Computed properties of Gd2SeO (R-3m)

This crystal was modelled from Gd2SeS (R-3m; itself made from GdS by substitution) by replacing S by O.

We optimised the atoms and lattice with plane-wave PBEsol in VASP, keeping the symmetry. We then ran r2SCAN (VASP) on the result. For comparison we relaxed it with the machine-learned potential SevenNet-l3i5.

Computing times, on virtual CPUs of a shared server
Method | k-points | One run
PBEsol (VASP) | 10×10×10 | 2.1 min on 12 CPUs
r2SCAN (VASP) | 10×10×10 | 11 min on 4 CPUs
SevenNet-l3i5 | n/a | under 1 s on 1 CPU
One run is the wall time to compute the 4-atom cell from scratch, at fixed geometry with those k-points, plus any analysis of its bands, orbitals and charges, which differs between methods.

PBEsol: Without U the 4f levels lie too near the Fermi level. r2SCAN: Without U the 4f levels lie too near the Fermi level. Bulk Gd2SeO was computed with one antiparallel order, which can lower its symmetry. At its relaxed geometry under PBEsol, the parallel order ends about 20 meV per magnetic atom higher, and no other order was tried.

The crystal is trigonal (R-3m). Its primitive cell in extended XYZ format, in Å:
4
Lattice="1.8395 3.1861 0 -1.8395 3.1861 0 0 -2.1241 6.3616" pbc="T T T"
O 0 0 0
Se 0 2.124 3.181
Gd 0 0 5.089
Gd 0 4.248 1.273

Gd has 3 O at 2.48 and 3 Se at 2.86 Å.

Property | Method and value
Band gap (eV) | PBEsol gives 0.00, r2SCAN gives 0.19
Formation energy (eV/atom) | PBEsol gives −2.364, SevenNet-l3i5 gives −2.204
Volume per atom (Å³) | PBEsol gives 18.64, SevenNet-l3i5 gives 19.48
Bulk modulus (GPa) | SevenNet-l3i5 gives 109

It has no band gap in PBEsol.

At 0 K, SevenNet-l3i5 finds no imaginary vibration in a supercell of 32 atoms.